Relaxed structures: PbSe

In PbSe, a fraction x of the Pb atoms was replaced by Mg. Every composition used one cell of 8 atoms with 4 of these sites, and the atoms and the lattice relaxed.

PbSe (Fm-3m), relaxed in RPBE (VASP):
{"group": "Fm-3m", "cell": {"a": 6.279}, "sites": [["Pb", "4a", 0, 0, 0], ["Se", "4b", 0, 0, 0.5]]}

MgPb3Se4 (Pm-3m), unstable to distortion according to a learned potential, relaxed in r2SCAN (VASP):
{"group": "Pm-3m", "cell": {"a": 6.052}, "sites": [["Mg", "1a", 0, 0, 0], ["Pb", "3c", 0, 0.5, 0.5], ["Se", "1b", 0.5, 0.5, 0.5], ["Se", "3d", 0, 0, 0.5]]}

MgPb3Se4 (Pm-3m), unstable to distortion according to a learned potential, relaxed in SCAN (VASP):
{"group": "Pm-3m", "cell": {"a": 6.028}, "sites": [["Mg", "1a", 0, 0, 0], ["Pb", "3c", 0, 0.5, 0.5], ["Se", "1b", 0.5, 0.5, 0.5], ["Se", "3d", 0, 0, 0.5]]}

MgPbSe2 (P4/mmm), relaxed in RPBE (VASP):
{"group": "P4/mmm", "cell": {"a": 4.239, "c": 5.987}, "sites": [["Mg", "1a", 0, 0, 0], ["Pb", "1d", 0.5, 0.5, 0.5], ["Se", "1b", 0, 0, 0.5], ["Se", "1c", 0.5, 0.5, 0]]}

Mg3PbSe4 (Pm-3m), relaxed in r2SCAN (VASP):
{"group": "Pm-3m", "cell": {"a": 5.709}, "sites": [["Mg", "3d", 0, 0, 0.5], ["Pb", "1b", 0.5, 0.5, 0.5], ["Se", "1a", 0, 0, 0], ["Se", "3c", 0, 0.5, 0.5]]}

Mg3PbSe4 (Pm-3m), relaxed in SCAN (VASP):
{"group": "Pm-3m", "cell": {"a": 5.699}, "sites": [["Mg", "3d", 0, 0, 0.5], ["Pb", "1b", 0.5, 0.5, 0.5], ["Se", "1a", 0, 0, 0], ["Se", "3c", 0, 0.5, 0.5]]}
